Relaxed structures: V2Cr2C3

Biaxial strain was applied to V2Cr2C3 in the (001) plane. Positive strain is tensile. Indices refer to the conventional cell of the ordered crystal (C2/m). The atoms and the rest of the lattice relaxed, so that the only stress is the imposed one.

V2Cr2C3 (C2/m), relaxed in PBEsol (GPAW):
{"group": "C2/m", "cell": {"a": 9.582, "b": 2.88, "c": 4.99, "beta": 103.79}, "sites": [["C", "2a", 0, 0, 0], ["C", "4i", 0.244, 0, 0.746], ["Cr", "4i", 0.1445, 0, 0.3528], ["V", "4i", 0.1225, 0.5, 0.8758]]}

V2Cr2C3 (C2/m), +0.5% biaxial strain in the (001) plane, relaxed in r2SCAN (VASP):
{"group": "C2/m", "cell": {"a": 9.683, "b": 2.911, "c": 5.017, "beta": 104.16}, "sites": [["C", "2a", 0, 0, 0], ["C", "4i", 0.2428, 0, 0.7474], ["Cr", "4i", 0.1466, 0, 0.3516], ["V", "4i", 0.122, 0.5, 0.8773]]}

V2Cr2C3 (C2/m), +0.5% biaxial strain in the (001) plane, relaxed in PBEsol (GPAW):
{"group": "C2/m", "cell": {"a": 9.63, "b": 2.895, "c": 4.982, "beta": 104.0}, "sites": [["C", "2a", 0, 0, 0], ["C", "4i", 0.2437, 0, 0.7464], ["Cr", "4i", 0.1454, 0, 0.3519], ["V", "4i", 0.1223, 0.5, 0.8754]]}

V2Cr2C3 (C2/m), +1% biaxial strain in the (001) plane, relaxed in r2SCAN (VASP):
{"group": "C2/m", "cell": {"a": 9.732, "b": 2.925, "c": 5.009, "beta": 104.35}, "sites": [["C", "2a", 0, 0, 0], ["C", "4i", 0.2426, 0, 0.7477], ["Cr", "4i", 0.1474, 0, 0.3508], ["V", "4i", 0.1219, 0.5, 0.877]]}

V2Cr2C3 (C2/m), +1% biaxial strain in the (001) plane, relaxed in PBEsol (GPAW):
{"group": "C2/m", "cell": {"a": 9.678, "b": 2.909, "c": 4.973, "beta": 104.2}, "sites": [["C", "2a", 0, 0, 0], ["C", "4i", 0.2434, 0, 0.7467], ["Cr", "4i", 0.1463, 0, 0.3509], ["V", "4i", 0.1221, 0.5, 0.875]]}

V2Cr2C3 (C2/m), +1.5% biaxial strain in the (001) plane, relaxed in r2SCAN (VASP):
{"group": "C2/m", "cell": {"a": 9.78, "b": 2.94, "c": 5.001, "beta": 104.56}, "sites": [["C", "2a", 0, 0, 0], ["C", "4i", 0.2424, 0, 0.748], ["Cr", "4i", 0.1482, 0, 0.35], ["V", "4i", 0.1217, 0.5, 0.8766]]}

V2Cr2C3 (C2/m), +1.5% biaxial strain in the (001) plane, relaxed in PBEsol (GPAW):
{"group": "C2/m", "cell": {"a": 9.726, "b": 2.923, "c": 4.965, "beta": 104.41}, "sites": [["C", "2a", 0, 0, 0], ["C", "4i", 0.2432, 0, 0.7471], ["Cr", "4i", 0.1472, 0, 0.35], ["V", "4i", 0.122, 0.5, 0.8745]]}

V2Cr2C3 (C2/m), +1.5% biaxial strain in the (001) plane, other dimensions held, relaxed in r2SCAN (VASP):
{"group": "C2/m", "cell": {"a": 9.78, "b": 2.94, "c": 5.03, "beta": 104.16}, "sites": [["C", "2a", 0, 0, 0], ["C", "4i", 0.2424, 0, 0.7471], ["Cr", "4i", 0.1481, 0, 0.3506], ["V", "4i", 0.1223, 0.5, 0.8791]]}

V2Cr2C3 (C2/m), +1.5% biaxial strain in the (001) plane, other dimensions held, relaxed in PBEsol (GPAW):
{"group": "C2/m", "cell": {"a": 9.726, "b": 2.923, "c": 4.994, "beta": 103.99}, "sites": [["C", "2a", 0, 0, 0], ["C", "4i", 0.2432, 0, 0.7461], ["Cr", "4i", 0.147, 0, 0.3507], ["V", "4i", 0.1225, 0.5, 0.8772]]}
